Computed properties of H2NbSbO6 (R-3)

H2NbSbO6 was derived from Li2NbSbO6 (R3; itself made from LiNbO3 by substitution) by replacing Li by H.

How was it computed?
PBE: plane-wave DFT (VASP), gave the structure
SevenNet-0: machine-learned potential, relaxed for itself

Computing times, on virtual CPUs of a shared server
Method | k-points | One run
PBE (VASP) | 8×8×8 | 2.8 min on 1 CPU
SevenNet-0 | n/a | under 1 s on 1 CPU
One run is the wall time to compute the 10-atom cell from scratch, at fixed geometry with those k-points, plus any analysis of its bands, orbitals and charges, which differs between methods.

A machine-learned potential finds that this structure, once disturbed, distorts and gains at least 208 meV per atom.

Where are the atoms?
data_H2NbSbO6
_symmetry_space_group_name_H-M 'R-3'
_symmetry_Int_Tables_number 148
_cell_length_a 4.68
_cell_length_b 4.68
_cell_length_c 14.432
_cell_angle_alpha 90
_cell_angle_beta 90
_cell_angle_gamma 120
loop_
_atom_site_label
_atom_site_fract_x
_atom_site_fract_y
_atom_site_fract_z
H1 0 0 0.2483
O1 0.3127 0.0022 0.2503
Nb1 0 0 0
Sb1 0 0 0.5

Nb has 6 O at 2.00 Å; Sb has 6 O at 2.02 Å; H has 3 O at 1.46 Å.

What is known of its stability?
At 0 K, SevenNet-0 finds it unstable, with imaginary vibration at the zone centre (down to 1576i cm⁻¹).

What does the calculation predict?
Property | Method and value
Band gap (eV) | PBE gives 2.11
Formation energy (eV/atom) | PBE gives −1.460, SevenNet-0 gives −1.444
Volume per atom (Å³) | PBE gives 9.12, SevenNet-0 gives 9.19
Harmonic-mean electron mass (m_e) | PBE gives 0.895
Harmonic-mean hole mass (m_e) | PBE gives 1.13

In PBE the gap is indirect; the valence edge is mainly O p; the conduction edge is mainly Nb d and O p.